Relaxed structures: BaPdZn3

Hydrostatic pressure was applied to BaPdZn3. The atoms and the lattice relaxed at each pressure.

BaPdZn3 (Pm-3m), unstable to distortion according to a learned potential, relaxed in WC (GPAW):
{"group": "Pm-3m", "cell": {"a": 4.855}, "sites": [["Ba", "1a", 0, 0, 0], ["Pd", "1b", 0.5, 0.5, 0.5], ["Zn", "3c", 0, 0.5, 0.5]]}

BaPdZn3 (Pm-3m), unstable to distortion according to a learned potential, relaxed in OFR2 (VASP):
{"group": "Pm-3m", "cell": {"a": 4.852}, "sites": [["Ba", "1a", 0, 0, 0], ["Pd", "1b", 0.5, 0.5, 0.5], ["Zn", "3c", 0, 0.5, 0.5]]}

BaPdZn3 (Pm-3m), unstable to distortion according to a learned potential, relaxed in HSEsol (our DFT code):
{"group": "Pm-3m", "cell": {"a": 4.862}, "sites": [["Ba", "1a", 0, 0, 0], ["Pd", "1b", 0.5, 0.5, 0.5], ["Zn", "3c", 0, 0.5, 0.5]]}

BaPdZn3 (Pm-3m), unstable to distortion according to a learned potential, relaxed in LDA (SIESTA):
{"group": "Pm-3m", "cell": {"a": 4.756}, "sites": [["Ba", "1a", 0, 0, 0], ["Pd", "1b", 0.5, 0.5, 0.5], ["Zn", "3c", 0, 0.5, 0.5]]}

BaPdZn3 (Pm-3m), at 2 GPa, relaxed in r2SCAN (our DFT code):
{"group": "Pm-3m", "cell": {"a": 4.841}, "sites": [["Ba", "1a", 0, 0, 0], ["Pd", "1b", 0.5, 0.5, 0.5], ["Zn", "3c", 0, 0.5, 0.5]]}

BaPdZn3 (Pm-3m), at 2 GPa, relaxed in PBEsol (our DFT code):
{"group": "Pm-3m", "cell": {"a": 4.802}, "sites": [["Ba", "1a", 0, 0, 0], ["Pd", "1b", 0.5, 0.5, 0.5], ["Zn", "3c", 0, 0.5, 0.5]]}

BaPdZn3 (Pm-3m), at 2 GPa, relaxed in WC (GPAW):
{"group": "Pm-3m", "cell": {"a": 4.806}, "sites": [["Ba", "1a", 0, 0, 0], ["Pd", "1b", 0.5, 0.5, 0.5], ["Zn", "3c", 0, 0.5, 0.5]]}

BaPdZn3 (Pm-3m), at 2 GPa, relaxed in OFR2 (VASP):
{"group": "Pm-3m", "cell": {"a": 4.806}, "sites": [["Ba", "1a", 0, 0, 0], ["Pd", "1b", 0.5, 0.5, 0.5], ["Zn", "3c", 0, 0.5, 0.5]]}

BaPdZn3 (Pm-3m), at 2 GPa, relaxed in HSE06 (our DFT code):
{"group": "Pm-3m", "cell": {"a": 4.873}, "sites": [["Ba", "1a", 0, 0, 0], ["Pd", "1b", 0.5, 0.5, 0.5], ["Zn", "3c", 0, 0.5, 0.5]]}

BaPdZn3 (Pm-3m), at 2 GPa, relaxed in HSEsol (our DFT code):
{"group": "Pm-3m", "cell": {"a": 4.814}, "sites": [["Ba", "1a", 0, 0, 0], ["Pd", "1b", 0.5, 0.5, 0.5], ["Zn", "3c", 0, 0.5, 0.5]]}

BaPdZn3 (Pm-3m), at 2 GPa, relaxed in LDA (SIESTA):
{"group": "Pm-3m", "cell": {"a": 4.718}, "sites": [["Ba", "1a", 0, 0, 0], ["Pd", "1b", 0.5, 0.5, 0.5], ["Zn", "3c", 0, 0.5, 0.5]]}

BaPdZn3 (Pm-3m), at 4 GPa, relaxed in r2SCAN (our DFT code):
{"group": "Pm-3m", "cell": {"a": 4.797}, "sites": [["Ba", "1a", 0, 0, 0], ["Pd", "1b", 0.5, 0.5, 0.5], ["Zn", "3c", 0, 0.5, 0.5]]}

BaPdZn3 (Pm-3m), at 4 GPa, relaxed in PBEsol (our DFT code):
{"group": "Pm-3m", "cell": {"a": 4.76}, "sites": [["Ba", "1a", 0, 0, 0], ["Pd", "1b", 0.5, 0.5, 0.5], ["Zn", "3c", 0, 0.5, 0.5]]}

BaPdZn3 (Pm-3m), at 4 GPa, relaxed in WC (GPAW):
{"group": "Pm-3m", "cell": {"a": 4.765}, "sites": [["Ba", "1a", 0, 0, 0], ["Pd", "1b", 0.5, 0.5, 0.5], ["Zn", "3c", 0, 0.5, 0.5]]}

BaPdZn3 (Pm-3m), at 4 GPa, relaxed in OFR2 (VASP):
{"group": "Pm-3m", "cell": {"a": 4.767}, "sites": [["Ba", "1a", 0, 0, 0], ["Pd", "1b", 0.5, 0.5, 0.5], ["Zn", "3c", 0, 0.5, 0.5]]}

BaPdZn3 (Pm-3m), at 4 GPa, relaxed in HSE06 (our DFT code):
{"group": "Pm-3m", "cell": {"a": 4.826}, "sites": [["Ba", "1a", 0, 0, 0], ["Pd", "1b", 0.5, 0.5, 0.5], ["Zn", "3c", 0, 0.5, 0.5]]}

BaPdZn3 (Pm-3m), at 4 GPa, relaxed in HSEsol (our DFT code):
{"group": "Pm-3m", "cell": {"a": 4.772}, "sites": [["Ba", "1a", 0, 0, 0], ["Pd", "1b", 0.5, 0.5, 0.5], ["Zn", "3c", 0, 0.5, 0.5]]}

BaPdZn3 (Pm-3m), at 4 GPa, relaxed in LDA (SIESTA):
{"group": "Pm-3m", "cell": {"a": 4.684}, "sites": [["Ba", "1a", 0, 0, 0], ["Pd", "1b", 0.5, 0.5, 0.5], ["Zn", "3c", 0, 0.5, 0.5]]}

BaPdZn3 (Pm-3m), at 6 GPa, relaxed in r2SCAN (our DFT code):
{"group": "Pm-3m", "cell": {"a": 4.759}, "sites": [["Ba", "1a", 0, 0, 0], ["Pd", "1b", 0.5, 0.5, 0.5], ["Zn", "3c", 0, 0.5, 0.5]]}

BaPdZn3 (Pm-3m), at 6 GPa, relaxed in PBEsol (our DFT code):
{"group": "Pm-3m", "cell": {"a": 4.723}, "sites": [["Ba", "1a", 0, 0, 0], ["Pd", "1b", 0.5, 0.5, 0.5], ["Zn", "3c", 0, 0.5, 0.5]]}

BaPdZn3 (Pm-3m), at 6 GPa, relaxed in WC (GPAW):
{"group": "Pm-3m", "cell": {"a": 4.728}, "sites": [["Ba", "1a", 0, 0, 0], ["Pd", "1b", 0.5, 0.5, 0.5], ["Zn", "3c", 0, 0.5, 0.5]]}

BaPdZn3 (Pm-3m), at 6 GPa, relaxed in OFR2 (VASP):
{"group": "Pm-3m", "cell": {"a": 4.732}, "sites": [["Ba", "1a", 0, 0, 0], ["Pd", "1b", 0.5, 0.5, 0.5], ["Zn", "3c", 0, 0.5, 0.5]]}

BaPdZn3 (Pm-3m), at 6 GPa, relaxed in HSE06 (our DFT code):
{"group": "Pm-3m", "cell": {"a": 4.785}, "sites": [["Ba", "1a", 0, 0, 0], ["Pd", "1b", 0.5, 0.5, 0.5], ["Zn", "3c", 0, 0.5, 0.5]]}

BaPdZn3 (Pm-3m), at 6 GPa, relaxed in HSEsol (our DFT code):
{"group": "Pm-3m", "cell": {"a": 4.734}, "sites": [["Ba", "1a", 0, 0, 0], ["Pd", "1b", 0.5, 0.5, 0.5], ["Zn", "3c", 0, 0.5, 0.5]]}

BaPdZn3 (Pm-3m), at 6 GPa, relaxed in LDA (SIESTA):
{"group": "Pm-3m", "cell": {"a": 4.651}, "sites": [["Ba", "1a", 0, 0, 0], ["Pd", "1b", 0.5, 0.5, 0.5], ["Zn", "3c", 0, 0.5, 0.5]]}
